Computed properties of Cd2YBiO6 (R3)

Cd2YBiO6 was derived from Mg2YBiO6 (R3) by replacing Mg by Cd.

r2SCAN: meta-GGA DFT (our DFT code), gave the structure
HSE06: hybrid DFT (VASP), at the r2SCAN geometry
PBEsol: plane-wave DFT (our DFT code), relaxed for itself
PET-OMat-S: machine-learned potential, relaxed for itself

Computing times, on virtual CPUs of a shared AMD EPYC server
Method | k-points | One run
r2SCAN (our DFT code) | 6×6×6 | 69 s on 1 CPU
r2SCAN (VASP) | 6×6×6 | not given
PBEsol (our DFT code) | 6×6×6 | 45 s on 1 CPU
r2SCAN+rVV10 (our DFT code) | 6×6×6 | 47 s on 1 CPU
HSE06 (VASP) | 3×3×3 | not given
HISS (our DFT code) | 3×3×3 | 52 s on 1 CPU
PET-OMat-S | n/a | under 1 s on 1 CPU
One run is the wall time to compute the 10-atom cell from scratch, at fixed geometry with those k-points, plus any analysis of its bands, orbitals and charges, which differs between methods. Semilocal runs correct the energies, forces and stresses of HISS (our DFT code) for a coarse k-mesh, and a single run's time leaves them out.

Spin-orbit coupling is left out of the properties listed below, though the crystal holds Bi.

Property | Method and value
Band gap (eV) | r2SCAN gives 1.62, HSE06 gives 2.57, PBEsol gives 1.07
Formation energy (eV/atom) | r2SCAN gives −1.834, PBEsol gives −1.683
Volume per atom (Å³) | r2SCAN gives 13.91, PBEsol gives 13.80, PET-OMat-S gives 14.48
Bulk modulus (GPa) | PBEsol gives 140, PET-OMat-S gives 126
Harmonic-mean electron mass (m_e) | r2SCAN gives 0.292, PBEsol gives 0.255
Harmonic-mean hole mass (m_e) | r2SCAN gives 3.45, PBEsol gives 3.22
Shear modulus (GPa) | PBEsol gives 55, PET-OMat-S gives 52

In r2SCAN the gap is direct; the valence edge is mainly O p. The hybrid HISS in our DFT code disagrees on the band gap, giving 3.73 eV.

At 0 K, r2SCAN finds no imaginary vibration at the zone centre.

Trigonal, R3 (No. 146, hexagonal axes), with a = 5.688 Å, c = 14.890 Å
O 9b (0.3798, 0.0067, 0.2230), 9b (0.3122, 0.3689, 0.0612)
Cd 3a (0, 0, 0.2677), 3a (0, 0, 0.7711)
Y 3a (0, 0, 0.9915)
Bi 3a (0, 0, 0.4861)

Y has 6 O at 2.22 to 2.32 Å; Cd has 6 O at 2.22 to 2.50 Å; Bi has 6 O at 2.10 to 2.13 Å.